Trigonal Al7AsSb6 from first principles

The starting structure is that of AlSb (F-43m), with 1/7 of the Sb replaced by As in one ordered arrangement.

Method
r2SCAN: meta-GGA DFT (VASP), gave the structure
PBEsol: plane-wave DFT (VASP), relaxed for itself
PET-OMAD-S: machine-learned potential, relaxed for itself

Computing times, on virtual CPUs of a shared AMD EPYC server
Method | k-points | One run
r2SCAN (VASP) | 6×6×6 | 4.4 min on 6 CPUs
PBEsol (VASP) | 6×6×6 | 2.3 min on 2 CPUs
TPSS (VASP) | 6×6×6 | 15 min on 4 CPUs
PET-OMAD-S | n/a | under 1 s on 1 CPU
One run is the wall time to compute the 14-atom cell from scratch, at fixed geometry with those k-points, plus any analysis of its bands, orbitals and charges, which differs between methods.

Properties
Property | r2SCAN | PBEsol | PET-OMAD-S
Formation energy (eV/atom) | −0.287 | −0.136 | −0.146
Bulk modulus (GPa) | n/a | n/a | 53

Stability
At 0 K, PBEsol finds no imaginary vibration at the zone centre.

Structure
The crystal is trigonal (R3m). Its primitive cell in POSCAR format:
Al7AsSb6
1.0
2.1624 3.7453 0
-2.1624 3.7453 0
0 -2.4969 24.7019
Al As Sb
7 1 6
Direct
0.9984 0.9984 0.9952
0.2833 0.2833 0.85
0.5739 0.5739 0.7217
0.8588 0.8588 0.5762
0.1437 0.1437 0.431
0.4286 0.4286 0.2857
0.7135 0.7135 0.1405
0.6072 0.6072 0.8216
0.3194 0.3194 0.9583
0.8948 0.8948 0.6844
0.1797 0.1797 0.5392
0.4647 0.4647 0.394
0.7496 0.7496 0.2487
0.0345 0.0345 0.1034